Relaxed structures: Ga10AlInP10As2

In Ga10AlInP10As2, one P atom in 10 (site 9 of 10) was replaced by Si, Ge or Se. All runs used one cell of 24 atoms, in which the atoms and the lattice relaxed.

Si substituting for P (site 9 of 10) in Ga10AlInP10As2 (P1), 1 in 10, relaxed in PBEsol:
24
Lattice="0.0131 7.7 -0.025 2.2878 3.8744 -6.5122 -10.194 -1.9419 0.0324" pbc="T T T"
Si -0.959 9.5 -5.455
P -4.579 3.851 -5.422
P -1.021 5.842 -5.404
P -4.538 7.689 -5.404
P -7.874 1.933 -5.297
P -7.843 5.774 -5.289
Al -2.309 7.693 -4.558
Ga -5.645 1.932 -4.478
In -2.243 3.811 -4.467
Ga -5.638 5.766 -4.487
Ga 1.2 5.807 -4.508
Ga 1.219 9.645 -4.541
Ga -2.326 7.711 -2.061
Ga -8.988 0.005 -2.039
Ga -5.655 1.929 -1.974
Ga -9.003 3.852 -2.015
Ga -5.662 5.771 -2.004
Ga -2.338 3.871 -1.904
As -0.017 7.731 -1.168
P -6.806 0.004 -1.119
P -3.428 1.936 -1.082
P -6.796 3.849 -1.117
As -0.014 3.864 -1.123
P -3.451 5.825 -1.142

Ge substituting for P (site 9 of 10) in Ga10AlInP10As2 (P1), 1 in 10, relaxed in PBEsol:
24
Lattice="0.0143 7.7069 -0.0288 2.2897 3.8813 -6.5237 -10.2131 -1.9452 0.0288" pbc="T T T"
P -4.587 3.858 -5.436
P -1.02 5.854 -5.432
P -4.561 7.693 -5.429
Ge -0.958 9.491 -5.41
P -7.883 1.947 -5.322
P -7.858 5.777 -5.31
Al -2.345 7.664 -4.558
Ga -5.654 1.937 -4.495
In -2.261 3.854 -4.468
Ga -5.657 5.769 -4.505
Ga 1.2 5.815 -4.522
Ga 1.273 9.664 -4.534
Ga -2.339 7.708 -2.065
Ga -8.998 0.008 -2.035
Ga -5.668 1.93 -1.987
Ga -9.021 3.855 -2.029
Ga -5.671 5.777 -2.018
Ga -2.344 3.885 -1.905
P -3.465 5.829 -1.152
As -0.018 7.738 -1.185
P -6.814 0.003 -1.121
P -3.435 1.94 -1.101
P -6.81 3.852 -1.134
As -0.015 3.87 -1.131

Se substituting for P (site 9 of 10) in Ga10AlInP10As2 (P1), 1 in 10, relaxed in PBEsol:
24
Lattice="0.0065 7.7725 -0.0307 2.2267 3.9137 -6.5422 -10.1118 -1.9515 -0.0287" pbc="T T T"
P -4.613 3.861 -5.506
P -1.052 5.867 -5.467
P -4.52 7.766 -5.479
P -7.878 1.936 -5.369
P -7.835 5.827 -5.388
Se -1.036 9.571 -5.446
Ga -5.621 5.818 -4.58
Al -2.312 7.666 -4.574
Ga -5.641 1.925 -4.536
In -2.321 3.93 -4.463
Ga 1.157 5.85 -4.519
Ga 1.288 9.705 -4.435
Ga -8.93 3.915 -2.091
Ga -5.656 5.837 -2.102
Ga -2.306 7.866 -2.107
Ga -8.954 0.03 -2.014
Ga -5.629 1.955 -2.036
Ga -2.335 3.929 -1.924
P -3.421 5.932 -1.368
P -6.746 0.008 -1.181
P -6.73 3.898 -1.179
As -0.023 7.797 -1.174
P -3.41 1.985 -1.137
As -0.02 3.941 -1.143
